Relaxed structures: H2O

The crystal structure of H2O was changed from I41/amd to Cmc21, C2221 or P42nm. The composition was held, and the atoms and the lattice relaxed within each structure's symmetry.

H2O (I41/amd), relaxed in r2SCAN+D3(BJ) (VASP):
{"group": "I4_1/amd", "origin": 2, "cell": {"a": 4.613, "c": 6.666}, "sites": [["H", "16h", 0, 0.0796, 0.1982], ["O", "8e", 0, 0.25, 0.1096]]}

H2O (I41/amd), relaxed in rev-vdW-DF2 (VASP):
{"group": "I4_1/amd", "origin": 2, "cell": {"a": 4.675, "c": 6.732}, "sites": [["H", "16h", 0, 0.0801, 0.1985], ["O", "8e", 0, 0.25, 0.1095]]}

H2O (Cmc21), relaxed in r2SCAN+D3(BJ) (VASP):
{"group": "Cmc2_1", "cell": {"a": 4.311, "b": 7.543, "c": 6.987}, "sites": [["H", "4a", 0, 0.3394, 0.799], ["H", "4a", 0, 0.4689, 0.982], ["H", "8b", 0.1858, 0.2602, 0.5178], ["O", "4a", 0, 0.3261, 0.5638], ["O", "4a", 0, 0.3423, 0.9416]]}

H2O (Cmc21), relaxed in rev-vdW-DF2 (VASP):
{"group": "Cmc2_1", "cell": {"a": 4.346, "b": 7.583, "c": 7.073}, "sites": [["H", "4a", 0, 0.3385, 0.7985], ["H", "4a", 0, 0.4679, 0.9822], ["H", "8b", 0.1865, 0.2614, 0.5177], ["O", "4a", 0, 0.3274, 0.5647], ["O", "4a", 0, 0.3405, 0.9411]]}

H2O (C2221), unstable to distortion according to a learned potential, relaxed in r2SCAN+D3(BJ) (VASP):
{"group": "C222_1", "cell": {"a": 4.329, "b": 7.083, "c": 6.531}, "sites": [["H", "4a", 0.0185, 0, 0.5], ["H", "4b", 0, 0.1598, 0.25], ["H", "8c", 0.2022, 0.2266, 0.4802], ["O", "8c", 0.013, 0.159, 0.4343]]}

H2O (C2221), unstable to distortion according to a learned potential, relaxed in rev-vdW-DF2 (VASP):
{"group": "C222_1", "cell": {"a": 4.364, "b": 7.136, "c": 6.605}, "sites": [["H", "4a", 0.0172, 0, 0.5], ["H", "4b", 0, 0.1599, 0.25], ["H", "8c", 0.2017, 0.227, 0.4804], ["O", "8c", 0.0117, 0.1592, 0.434]]}

H2O (P42nm), relaxed in r2SCAN+D3(BJ) (VASP):
{"group": "P4_2nm", "cell": {"a": 3.349, "c": 3.157}, "sites": [["H", "4c", 0.1656, 0.8344, 0.824], ["O", "2a", 0, 0, 0.0119]]}

H2O (P42nm), relaxed in rev-vdW-DF2 (VASP):
{"group": "P4_2nm", "cell": {"a": 3.387, "c": 3.202}, "sites": [["H", "4c", 0.1656, 0.8344, 0.824], ["O", "2a", 0, 0, 0.0119]]}
